Ni4In2Sn (R-3m)

This crystal was modelled from Au4In2Sn (R-3m) by replacing Au by Ni.

How was it computed?
PBEsol: plane-wave DFT (VASP), gave the structure
r2SCAN: meta-GGA DFT (VASP), at the PBEsol geometry

Computing times, on virtual CPUs of a shared Intel Xeon server
Method | k-points | One run
PBEsol (VASP) | 12×12×12 | 2.1 min on 4 CPUs
r2SCAN (VASP) | 12×12×12 | 6.6 min on 8 CPUs
One run is the wall time to compute the 7-atom cell from scratch, at fixed geometry with those k-points, plus any analysis of its bands, orbitals and charges, which differs between methods.

A machine-learned potential finds that this structure, once disturbed, distorts and gains at least 212 meV per atom. The properties listed below are for a state with no moment on Ni. The density of states is a broadened average over interpolated bands, and can be 20% or more from the value at the Fermi level itself.

What does the calculation predict?
Formation energy (eV/atom): PBEsol gives 0.143
Volume per atom (Å³): PBEsol gives 15.28
Density of states at E_F (states/eV per atom): PBEsol gives 0.85, r2SCAN gives 0.77

It has no band gap in PBEsol, and the states at the Fermi level are mainly Ni d. The machine-learned potential PET-OMat-S has no result, as it relaxes the parent to another structure.

What is known of its stability?
In PBEsol it is unstable against its elements.

Where are the atoms?
data_Ni4In2Sn
_symmetry_space_group_name_H-M 'R-3m'
_symmetry_Int_Tables_number 166
_cell_length_a 3.027
_cell_length_b 3.027
_cell_length_c 40.439
_cell_angle_alpha 90
_cell_angle_beta 90
_cell_angle_gamma 120
loop_
_atom_site_label
_atom_site_fract_x
_atom_site_fract_y
_atom_site_fract_z
In1 0 0 0.2352
Sn1 0 0 0
Ni1 0 0 0.1463
Ni2 0 0 0.3816